Relaxed structures: MgTe2

In MgTe2, every Mg atom was replaced by Be, Ca or Sr. Each began in the structure of MgTe2, and the atoms and the lattice relaxed within its symmetry.

MgTe2 (Pa-3), relaxed in PBE (VASP):
{"group": "Pa-3", "cell": {"a": 7.105}, "sites": [["Mg", "4a", 0, 0, 0], ["Te", "8c", 0.1134, 0.6134, 0.8866]]}

BeTe2 (Pa-3), relaxed in PBE (VASP):
{"group": "Pa-3", "cell": {"a": 6.533}, "sites": [["Be", "4a", 0, 0, 0], ["Te", "8c", 0.1239, 0.6239, 0.8761]]}

CaTe2 (Pa-3), relaxed in PBE (VASP):
{"group": "Pa-3", "cell": {"a": 7.603}, "sites": [["Ca", "4a", 0, 0, 0], ["Te", "8c", 0.1062, 0.6062, 0.8938]]}

SrTe2 (Pa-3), relaxed in PBE (VASP):
{"group": "Pa-3", "cell": {"a": 7.946}, "sites": [["Sr", "4a", 0, 0, 0], ["Te", "8c", 0.1015, 0.6015, 0.8985]]}
